RbHoFeF6 (Imma)

The starting structure is that of CsCuCrF6 (Imma), with Cr replaced by Ho, Cu replaced by Fe, and Cs replaced by Rb.

Method
VASP relaxed the atoms and the lattice in PBE+U, with PBE PAW potentials (F, Fe_pv, Rb_sv, Ho_3), a 520 eV cutoff, Gaussian smearing of 0.05 eV, U = 5.3 eV on Fe d and 4×4×4 k-points along the computed cell's own vectors. r2SCAN was run once at that geometry, with no U, from the same starting spins. The spins are collinear and spin–orbit coupling is left out, so no moment has an orbital part. An atom's moment is the part within a sphere round it, so the atoms' moments needn't add up to the cell's. In a test, such moments on V to Ni lay typically 0.2 to 0.4 μB from measured ordered moments. In a test, a search of spin orders like the one below ended with antiparallel spins for three in four known antiferromagnets, and with parallel ones for seven in eight ferromagnets.

Computing times, on virtual CPUs of a shared server
Method | k-points | Work | Runs | Total CPU time
PBE+U (VASP) | 4×4×4 | 1 cell of 18 atoms, relaxed | 6 | 19 h
r2SCAN (VASP) | 4×4×4 | 1 cell of 18 atoms, fixed geometry | 1 | 3.3 h
A total includes any relaxation, mostly from another method's geometry, and further runs for band edges, spin states, other properties or references, whose cells and meshes can differ.

A machine-learned potential finds that the relaxed structure, once disturbed, distorts and gains about 15 meV per atom or more. The 4f electrons of Ho are frozen in the core, as in Ho³⁺, so no computed moment includes theirs. By Hund's rules the free ion has 10 μB, from spin and orbit together, and a crystal's field can lower that. The PBE+U formation energy is against the pure elements, each relaxed by the same method but with no U on Fe. It includes the fitted corrections of Wang et al. (2021) that the Materials Project uses: −0.462 eV for each F and −2.256 eV for each Fe. In a test on known compounds, such values lay typically 0.05 eV per atom from measured enthalpies, and over 0.18 in one case of ten. It doesn't show whether the crystal is stable against other compounds.

Structure
The crystal is orthorhombic (Imma). Its 18-atom cell in POSCAR format:
RbHoFeF6
1.0
-3.8188 4.0874 5.6736
3.8188 -4.0874 5.6736
3.8188 4.0874 -5.6736
F Fe Rb Ho
12 2 2 2
Direct
0.8215 0.5715 0.25
0.4473 0.1973 0.25
0.8166 0.1709 0.221
0.4499 0.5956 0.279
0.8166 0.5956 0.6457
0.4499 0.1709 0.8543
0.1785 0.4285 0.75
0.5527 0.8027 0.75
0.1834 0.8291 0.779
0.5501 0.4044 0.721
0.1834 0.4044 0.3543
0.5501 0.8291 0.1457
0.5 0.5 0.5
0.5 0 0
0.8009 0.0509 0.75
0.1991 0.9491 0.25
0.5 0.5 0
0 0.5 0.5

Spin moments in μB, without the 4f electrons of Ho, in the same order of atoms:
PBE+U: 0.00 0.00 −0.02 0.02 0.02 −0.02 0.00 0.00 −0.02 0.02 0.02 −0.02 3.78 −3.78 0.00 0.00 0.00 0.00
r2SCAN: 0.00 0.00 −0.02 0.02 0.02 −0.02 0.00 0.00 −0.02 0.02 0.02 −0.02 3.69 −3.69 0.00 0.00 0.00 0.00

Results
Property | Method and value
Net spin moment of the 18-atom cell, without the 4f electrons of Ho | PBE+U gives 0.00 μB, r2SCAN gives 0.00 μB
Formation energy | PBE+U gives −3.515 eV/atom
Volume | PBE+U gives 19.68 Å³ per atom

In PBE+U the state given has antiparallel spins that cancel, and a gap at the computed k-points. Its spins started with sizes of 5 μB on Fe. The crystal was first relaxed from a start with parallel spins, and one other pattern of signs was then tried at that geometry. That lay 10 meV per atom of Fe below the first state, so it was relaxed in its turn and is the one given. The first had parallel spins, with a net moment of 8.00 μB for this cell. So small a difference leaves the true order open. The relaxation kept the symmetry of the atoms and their starting spins. Any distortions of under 0.02 Å were then averaged out.